Relaxed structures: SrBi2O4

In SrBi2O4, one O atom in 16 (site 2 of 4) was replaced by P, S or Se. All runs used one cell of 28 atoms, in which the atoms and the lattice relaxed.

P substituting for O (site 2 of 4) in SrBi2O4 (C2/m), 1 in 16, spin-polarized, relaxed in r2SCAN+rVV10:
28
Lattice="-1.1263 -4.2637 6.2144 1.1831 -4.3235 -6.2456 10.4279 2.0729 -0.8153" pbc="T T T"
Bi 9.491 -2.223 -5.66
O 3.425 -4.351 -5.423
Sr 6.008 -4.359 -5.094
O 4.871 -2.032 -4.348
O 6.882 -4.343 -2.768
Bi 8.833 -4.322 -2.206
Bi 8.995 -0.026 -2.189
Sr 5.864 -2.001 -2.064
P 3.783 -4.419 -1.972
O 8.509 -2.158 -1.564
O 4.273 -0.043 -1.33
Bi 1.398 -4.313 -1.16
O 1.693 -6.513 -0.606
O 1.621 -2.116 -0.589
O 8.537 -4.329 -0.089
O 8.66 -0.03 -0.077
O 6.349 -6.547 0.379
O 6.32 -2.113 0.429
Bi 8.344 -2.167 0.581
O 1.5 -4.336 0.983
Sr 5.009 -4.323 0.994
Bi 1.753 -6.537 1.549
Bi 1.737 -2.102 1.589
O 3.735 -2.371 1.83
O 5.959 -4.304 3.267
Sr 4.718 -2.365 4.123
O 7.434 -2.165 4.656
Bi 1.087 -4.293 4.909

P substituting for O (site 2 of 4) in SrBi2O4 (C2/m), 1 in 16, spin-polarized, relaxed in rVV10:
28
Lattice="-1.1892 -4.326 6.2414 1.2589 -4.3925 -6.2749 10.5331 2.0897 -0.9145" pbc="T T T"
Bi 9.652 -2.273 -5.689
O 3.527 -4.423 -5.505
Sr 6.128 -4.44 -5.168
O 4.958 -2.045 -4.426
O 6.935 -4.413 -2.801
Bi 8.941 -4.402 -2.264
Bi 9.133 -0.022 -2.25
Sr 5.949 -2.032 -2.118
P 3.833 -4.519 -2.02
O 8.641 -2.193 -1.612
O 4.355 -0.056 -1.399
Bi 1.391 -4.386 -1.274
O 1.619 -6.636 -0.717
O 1.551 -2.131 -0.704
O 8.723 -4.407 -0.082
O 8.896 -0.03 -0.063
O 6.407 -6.67 0.35
O 6.405 -2.137 0.406
Bi 8.475 -2.201 0.576
O 1.377 -4.409 0.93
Sr 5.08 -4.395 0.95
Bi 1.738 -6.64 1.496
Bi 1.728 -2.14 1.54
O 3.768 -2.435 1.767
O 5.979 -4.382 3.243
Sr 4.73 -2.422 4.091
O 7.458 -2.205 4.633
Bi 1.063 -4.36 4.836

S substituting for O (site 2 of 4) in SrBi2O4 (C2/m), 1 in 16, relaxed in r2SCAN+rVV10:
28
Lattice="-1.0665 -4.3086 6.2003 1.0925 -4.3062 -6.1971 10.2463 2.1243 -0.7161" pbc="T T T"
Bi 9.314 -2.173 -5.584
O 3.207 -4.33 -5.271
Sr 5.83 -4.331 -4.997
O 4.734 -1.992 -4.315
O 6.737 -4.33 -2.693
Bi 8.691 -4.323 -2.152
Bi 8.852 0.01 -2.163
Sr 5.708 -1.98 -2.018
S 3.808 -4.323 -1.79
O 8.45 -2.141 -1.524
O 4.13 -0.016 -1.266
Bi 1.439 -4.345 -1.106
O 1.534 -6.534 -0.49
O 1.517 -2.133 -0.495
O 8.379 -4.314 -0.036
O 8.532 -0.001 -0.048
O 6.235 -6.551 0.465
O 6.211 -2.085 0.458
Bi 8.231 -2.143 0.617
O 1.492 -4.334 1.017
Sr 4.924 -4.315 1.042
Bi 1.672 -6.537 1.659
Bi 1.65 -2.128 1.654
O 3.648 -2.351 1.888
O 5.864 -4.308 3.32
Sr 4.611 -2.355 4.184
O 7.401 -2.174 4.673
Bi 1.01 -4.329 4.991

S substituting for O (site 2 of 4) in SrBi2O4 (C2/m), 1 in 16, relaxed in rVV10:
28
Lattice="-1.1268 -4.3771 6.2309 1.1586 -4.375 -6.2272 10.37 2.1516 -0.8024" pbc="T T T"
Bi 9.471 -2.215 -5.604
O 3.305 -4.401 -5.351
Sr 5.947 -4.408 -5.063
O 6.803 -4.396 -2.724
Bi 8.808 -4.403 -2.2
Bi 8.99 0.019 -2.215
Sr 5.793 -2.011 -2.067
S 3.866 -4.401 -1.833
O 8.602 -2.175 -1.569
O 4.216 -0.02 -1.33
Bi 1.441 -4.423 -1.201
O 1.479 -6.657 -0.59
O 1.478 -2.158 -0.597
O 8.553 -4.388 -0.021
O 8.754 0.004 -0.029
O 6.294 -6.673 0.444
O 6.298 -2.107 0.436
Bi 8.362 -2.174 0.617
O 1.382 -4.408 0.974
Sr 4.997 -4.384 1.01
Bi 1.668 -6.646 1.616
Bi 1.649 -2.165 1.609
O 3.7 -6.378 1.841
O 3.687 -2.414 1.837
O 5.889 -4.385 3.311
Sr 4.628 -2.404 4.162
O 7.441 -2.213 4.664
Bi 0.996 -4.4 4.926

Se substituting for O (site 2 of 4) in SrBi2O4 (C2/m), 1 in 16, relaxed in r2SCAN+rVV10:
28
Lattice="-1.1284 -4.3027 6.2464 1.1669 -4.2998 -6.2404 10.3763 2.1056 -0.8232" pbc="T T T"
Bi 9.472 -2.173 -5.686
O 3.382 -4.335 -5.363
Sr 5.976 -4.333 -5.093
O 6.818 -4.33 -2.757
Bi 8.773 -4.323 -2.214
Bi 8.968 0.01 -2.221
Sr 5.819 -1.956 -2.09
Se 3.829 -4.326 -1.92
O 8.534 -2.138 -1.584
O 4.208 -0.025 -1.324
Bi 1.378 -4.355 -1.101
O 1.547 -6.55 -0.519
O 1.52 -2.132 -0.524
O 8.454 -4.311 -0.099
O 8.641 -0.003 -0.108
O 6.33 -6.561 0.41
O 6.302 -2.075 0.402
Bi 8.324 -2.141 0.558
O 1.481 -4.341 1.01
Sr 5.02 -4.316 0.999
Bi 1.737 -6.552 1.634
Bi 1.709 -2.126 1.628
O 3.735 -6.277 1.838
O 3.711 -2.381 1.838
O 5.924 -4.308 3.284
Sr 4.653 -2.388 4.156
O 7.414 -2.177 4.657
Bi 1.018 -4.335 4.994

Se substituting for O (site 2 of 4) in SrBi2O4 (C2/m), 1 in 16, relaxed in rVV10:
28
Lattice="-1.2029 -4.3694 6.2793 1.2507 -4.3673 -6.2726 10.5076 2.1279 -0.9348" pbc="T T T"
Bi 9.651 -2.216 -5.719
O 3.506 -4.407 -5.461
O 6.886 -4.395 -2.797
Bi 8.893 -4.403 -2.273
Bi 9.117 0.021 -2.285
Sr 5.917 -1.987 -2.151
Se 3.886 -4.404 -1.985
O 8.693 -2.17 -1.641
O 4.301 -0.033 -1.405
Bi 1.37 -4.436 -1.208
O 1.485 -6.679 -0.634
O 1.476 -2.155 -0.642
O 8.636 -4.385 -0.096
O 8.882 0.004 -0.099
O 6.396 -6.685 0.382
O 6.401 -2.096 0.372
Bi 8.468 -2.171 0.545
O 1.378 -4.417 0.957
Sr 5.095 -4.386 0.956
Sr 4.867 -0.044 1.096
Bi 1.739 -6.663 1.578
Bi 1.712 -2.165 1.569
O 3.772 -6.355 1.781
O 3.755 -2.444 1.774
O 5.944 -4.386 3.264
Sr 4.664 -2.442 4.125
O 7.435 -2.217 4.639
Bi 0.994 -4.408 4.917
